Relaxed structures: ZrSeHI

A second layer was laid on a sheet of ZrSeHI, in different stackings. The atoms and the in-plane lattice relaxed, and the threefold axis kept the layers from sliding.

A sheet of ZrSeHI, relaxed in HSE06+D3 (VASP):
4
Lattice="3.671 0 0 -1.8355 3.1791 0 0 0 16.8251" pbc="T T F"
Se 1.835 1.06 6.519
Zr 0 0 8.179
H 0 2.119 8.337
I 1.835 1.06 10.318

A sheet of ZrSeHI, relaxed in rev-vdW-DF2 (Quantum ESPRESSO):
4
Lattice="3.6833 0 0 -1.8417 3.1898 0 0 0 16.8251" pbc="T T F"
Se 1.842 1.063 6.501
Zr 0 0 8.186
H 0 2.127 8.332
I 1.842 1.063 10.334

A sheet of ZrSeHI, relaxed in r2SCAN+D3(BJ) (VASP):
4
Lattice="3.6919 0 0 -1.846 3.1973 0 0 0 16.8251" pbc="T T F"
Se 1.846 1.066 6.513
Zr 0 0 8.177
H 0 2.132 8.332
I 1.846 1.066 10.332

A sheet of ZrSeHI, relaxed in LDA (GPAW):
4
Lattice="3.6198 0 0 -1.8099 3.1349 0 0 0 16.8251" pbc="T T F"
Se 1.81 1.045 6.532
Zr 0 0 8.195
H 0 2.09 8.329
I 1.81 1.045 10.297

A sheet of ZrSeHI, relaxed in vdW-DF-cx (SIESTA):
4
Lattice="3.6831 0 0 -1.8415 3.1896 0 0 0 16.8251" pbc="T T F"
Se 1.842 1.063 6.494
Zr 0 0 8.186
H 0 2.126 8.333
I 1.842 1.063 10.341

A sheet of ZrSeHI, two layers, parallel, Se over H, relaxed in HSE06+D3 (VASP):
8
Lattice="3.6685 0 0 -1.8342 3.177 0 0 0 23.6722" pbc="T T F"
Se 0 2.118 6.281
Zr 1.834 1.059 7.942
H 0 0 8.1
I 0 2.118 10.077
Se 0 0 13.597
Zr 0 2.118 15.257
H 1.834 1.059 15.413
I 0 0 17.394

A sheet of ZrSeHI, two layers, parallel, Se over H, relaxed in rev-vdW-DF2 (Quantum ESPRESSO):
8
Lattice="3.6835 0 0 -1.8417 3.19 0 0 0 23.6722" pbc="T T F"
Se 0 2.127 6.329
Zr 1.842 1.063 8.014
H 0 0 8.161
I 0 2.127 10.163
Se 0 0 13.511
Zr 0 2.127 15.198
H 1.842 1.063 15.342
I 0 0 17.346

A sheet of ZrSeHI, two layers, parallel, Se over H, relaxed in r2SCAN+D3(BJ) (VASP):
8
Lattice="3.6894 0 0 -1.8447 3.1951 0 0 0 23.6722" pbc="T T F"
Se 0 2.13 6.338
Zr 1.845 1.065 8.004
H 0 0 8.159
I 0 2.13 10.156
Se 0 0 13.526
Zr 0 2.13 15.192
H 1.845 1.065 15.343
I 0 0 17.345

A sheet of ZrSeHI, two layers, parallel, Se over H, relaxed in vdW-DF-cx (SIESTA):
8
Lattice="3.6833 0 0 -1.8417 3.1899 0 0 0 23.6722" pbc="T T F"
Se 0 2.127 6.34
Zr 1.842 1.063 8.033
H 0 0 8.18
I 0 2.127 10.187
Se 0 0 13.486
Zr 0 2.127 15.18
H 1.842 1.063 15.323
I 0 0 17.334

A sheet of ZrSeHI, two layers, parallel, Se over Zr, relaxed in HSE06+D3 (VASP):
8
Lattice="3.6685 0 0 -1.8342 3.177 0 0 0 23.6722" pbc="T T F"
Se 0 2.118 6.313
Zr 1.834 1.059 7.974
H 0 0 8.132
I 0 2.118 10.109
Se 1.834 1.059 13.566
Zr 0 0 15.225
H 0 2.118 15.382
I 1.834 1.059 17.363

A sheet of ZrSeHI, two layers, parallel, Se over Zr, relaxed in rev-vdW-DF2 (Quantum ESPRESSO):
8
Lattice="3.6837 0 0 -1.8419 3.1902 0 0 0 23.6722" pbc="T T F"
Se 0 2.127 6.365
Zr 1.842 1.063 8.049
H 0 0 8.197
I 0 2.127 10.199
Se 1.842 1.063 13.475
Zr 0 0 15.161
H 0 2.127 15.307
I 1.842 1.063 17.31

A sheet of ZrSeHI, two layers, parallel, Se over Zr, relaxed in r2SCAN+D3(BJ) (VASP):
8
Lattice="3.6894 0 0 -1.8447 3.1951 0 0 0 23.6722" pbc="T T F"
Se 0 2.13 6.367
Zr 1.845 1.065 8.032
H 0 0 8.189
I 0 2.13 10.185
Se 1.845 1.065 13.497
Zr 0 0 15.161
H 0 2.13 15.315
I 1.845 1.065 17.315

A sheet of ZrSeHI, two layers, parallel, Se over Zr, relaxed in vdW-DF-cx (SIESTA):
8
Lattice="3.6832 0 0 -1.8416 3.1897 0 0 0 23.6722" pbc="T T F"
Se 0 2.126 6.368
Zr 1.842 1.063 8.06
H 0 0 8.209
I 0 2.126 10.215
Se 1.842 1.063 13.458
Zr 0 0 15.15
H 0 2.126 15.297
I 1.842 1.063 17.305

A sheet of ZrSeHI, two layers, turned 180°, Se over H, relaxed in HSE06+D3 (VASP):
8
Lattice="3.6683 0 0 -1.8341 3.1768 0 0 0 23.6722" pbc="T T F"
Se 0 2.118 6.282
Zr 1.834 1.059 7.943
H 0 0 8.1
I 0 2.118 10.077
Se 0 0 13.598
Zr 1.834 1.059 15.257
H 0 2.118 15.413
I 0 0 17.394

A sheet of ZrSeHI, two layers, turned 180°, Se over H, relaxed in rev-vdW-DF2 (Quantum ESPRESSO):
8
Lattice="3.6843 0 0 -1.8421 3.1907 0 0 0 23.6722" pbc="T T F"
Se 0 2.127 6.343
Zr 1.842 1.064 8.028
H 0 0 8.175
I 0 2.127 10.176
Se 0 0 13.497
Zr 1.842 1.064 15.183
H 0 2.127 15.329
I 0 0 17.332

A sheet of ZrSeHI, two layers, turned 180°, Se over H, relaxed in r2SCAN+D3(BJ) (VASP):
8
Lattice="3.6899 0 0 -1.845 3.1956 0 0 0 23.6722" pbc="T T F"
Se 0 2.13 6.351
Zr 1.845 1.065 8.016
H 0 0 8.172
I 0 2.13 10.168
Se 0 0 13.514
Zr 1.845 1.065 15.178
H 0 2.13 15.331
I 0 0 17.332

A sheet of ZrSeHI, two layers, turned 180°, Se over H, relaxed in vdW-DF-cx (SIESTA):
8
Lattice="3.684 0 0 -1.842 3.1904 0 0 0 23.6722" pbc="T T F"
Se 0 2.127 6.35
Zr 1.842 1.063 8.042
H 0 0 8.189
I 0 2.127 10.195
Se 0 0 13.477
Zr 1.842 1.063 15.17
H 0 2.127 15.316
I 0 0 17.325

A sheet of ZrSeHI, two layers, turned 180°, Se over I, relaxed in HSE06+D3 (VASP):
8
Lattice="3.6683 0 0 -1.8342 3.1769 0 0 0 24.3722" pbc="T T F"
Se 0 2.118 6.433
Zr 1.834 1.059 8.094
H 0 0 8.252
I 0 2.118 10.231
Se 0 2.118 14.145
Zr 0 0 15.804
H 1.834 1.059 15.961
I 0 2.118 17.942

A sheet of ZrSeHI, two layers, turned 180°, Se over I, relaxed in rev-vdW-DF2 (Quantum ESPRESSO):
8
Lattice="3.6825 0 0 -1.8412 3.1891 0 0 0 24.3722" pbc="T T F"
Se 0 2.126 6.434
Zr 1.841 1.063 8.119
H 0 0 8.267
I 0 2.126 10.27
Se 0 2.126 14.106
Zr 0 0 15.791
H 1.841 1.063 15.937
I 0 2.126 17.94

A sheet of ZrSeHI, two layers, turned 180°, Se over I, relaxed in r2SCAN+D3(BJ) (VASP):
8
Lattice="3.6888 0 0 -1.8444 3.1946 0 0 0 24.3722" pbc="T T F"
Se 0 2.13 6.442
Zr 1.844 1.065 8.107
H 0 0 8.264
I 0 2.13 10.262
Se 0 2.13 14.122
Zr 0 0 15.786
H 1.844 1.065 15.939
I 0 2.13 17.941

A sheet of ZrSeHI, two layers, turned 180°, Se over I, relaxed in LDA (GPAW):
8
Lattice="3.62 0 0 -1.81 3.135 0 0 0 24.3722" pbc="T T F"
Se 0 2.09 6.541
Zr 1.81 1.045 8.203
H 0 0 8.338
I 0 2.09 10.307
Se 0 2.09 14.062
Zr 0 0 15.726
H 1.81 1.045 15.859
I 0 2.09 17.828

A sheet of ZrSeHI, two layers, turned 180°, Se over I, relaxed in vdW-DF-cx (SIESTA):
8
Lattice="3.6827 0 0 -1.8413 3.1893 0 0 0 24.3722" pbc="T T F"
Se 0 2.126 6.409
Zr 1.841 1.063 8.101
H 0 0 8.249
I 0 2.126 10.257
Se 0 2.126 14.117
Zr 0 0 15.809
H 1.841 1.063 15.956
I 0 2.126 17.965
